Relaxed structures: In2SbAs

Hydrostatic pressure was applied to In2SbAs. The atoms and the lattice relaxed at each pressure.

In2SbAs (P-6m2), relaxed in PBEsol (VASP):
{"group": "P-6m2", "cell": {"a": 4.04, "c": 21.486}, "sites": [["As", "1f", "2/3", "1/3", 0.5], ["As", "2h", "1/3", "2/3", 0.3432], ["In", "2g", 0, 0, 0.0894], ["In", "2g", 0, 0, 0.2698], ["In", "2g", 0, 0, 0.4233], ["Sb", "1c", "1/3", "2/3", 0], ["Sb", "2i", "2/3", "1/3", 0.177]]}

In2SbAs (P-6m2), at 1 GPa, relaxed in r2SCAN (VASP):
{"group": "P-6m2", "cell": {"a": 4.075, "c": 21.273}, "sites": [["As", "1f", "2/3", "1/3", 0.5], ["As", "2h", "1/3", "2/3", 0.3424], ["In", "2g", 0, 0, 0.0892], ["In", "2g", 0, 0, 0.2692], ["In", "2g", 0, 0, 0.4234], ["Sb", "1c", "1/3", "2/3", 0], ["Sb", "2i", "2/3", "1/3", 0.176]]}

In2SbAs (P-6m2), at 1 GPa, relaxed in PBEsol (VASP):
{"group": "P-6m2", "cell": {"a": 4.014, "c": 21.416}, "sites": [["As", "1f", "2/3", "1/3", 0.5], ["As", "2h", "1/3", "2/3", 0.3433], ["In", "2g", 0, 0, 0.0894], ["In", "2g", 0, 0, 0.2696], ["In", "2g", 0, 0, 0.4232], ["Sb", "1c", "1/3", "2/3", 0], ["Sb", "2i", "2/3", "1/3", 0.177]]}

In2SbAs (P-6m2), at 2 GPa, relaxed in r2SCAN (VASP):
{"group": "P-6m2", "cell": {"a": 4.053, "c": 21.187}, "sites": [["As", "1f", "2/3", "1/3", 0.5], ["As", "2h", "1/3", "2/3", 0.3424], ["In", "2g", 0, 0, 0.0892], ["In", "2g", 0, 0, 0.2691], ["In", "2g", 0, 0, 0.4233], ["Sb", "1c", "1/3", "2/3", 0], ["Sb", "2i", "2/3", "1/3", 0.1761]]}

In2SbAs (P-6m2), at 2 GPa, relaxed in PBEsol (VASP):
{"group": "P-6m2", "cell": {"a": 3.989, "c": 21.358}, "sites": [["As", "1f", "2/3", "1/3", 0.5], ["As", "2h", "1/3", "2/3", 0.3434], ["In", "2g", 0, 0, 0.0894], ["In", "2g", 0, 0, 0.2695], ["In", "2g", 0, 0, 0.4231], ["Sb", "1c", "1/3", "2/3", 0], ["Sb", "2i", "2/3", "1/3", 0.1771]]}

In2SbAs (P-6m2), at 3 GPa, relaxed in r2SCAN (VASP):
{"group": "P-6m2", "cell": {"a": 4.032, "c": 21.112}, "sites": [["As", "1f", "2/3", "1/3", 0.5], ["As", "2h", "1/3", "2/3", 0.3425], ["In", "2g", 0, 0, 0.0891], ["In", "2g", 0, 0, 0.2689], ["In", "2g", 0, 0, 0.4232], ["Sb", "1c", "1/3", "2/3", 0], ["Sb", "2i", "2/3", "1/3", 0.1761]]}

In2SbAs (P-6m2), at 3 GPa, relaxed in PBEsol (VASP):
{"group": "P-6m2", "cell": {"a": 3.966, "c": 21.314}, "sites": [["As", "1f", "2/3", "1/3", 0.5], ["As", "2h", "1/3", "2/3", 0.3436], ["In", "2g", 0, 0, 0.0894], ["In", "2g", 0, 0, 0.2694], ["In", "2g", 0, 0, 0.423], ["Sb", "1c", "1/3", "2/3", 0], ["Sb", "2i", "2/3", "1/3", 0.1772]]}

In2SbAs (P-6m2), at 4 GPa, relaxed in r2SCAN (VASP):
{"group": "P-6m2", "cell": {"a": 4.013, "c": 21.049}, "sites": [["As", "1f", "2/3", "1/3", 0.5], ["As", "2h", "1/3", "2/3", 0.3426], ["In", "2g", 0, 0, 0.0891], ["In", "2g", 0, 0, 0.2688], ["In", "2g", 0, 0, 0.4232], ["Sb", "1c", "1/3", "2/3", 0], ["Sb", "2i", "2/3", "1/3", 0.1762]]}

In2SbAs (P-6m2), at 4 GPa, relaxed in PBEsol (VASP):
{"group": "P-6m2", "cell": {"a": 3.944, "c": 21.272}, "sites": [["As", "1f", "2/3", "1/3", 0.5], ["As", "2h", "1/3", "2/3", 0.3437], ["In", "2g", 0, 0, 0.0894], ["In", "2g", 0, 0, 0.2693], ["In", "2g", 0, 0, 0.4229], ["Sb", "1c", "1/3", "2/3", 0], ["Sb", "2i", "2/3", "1/3", 0.1773]]}
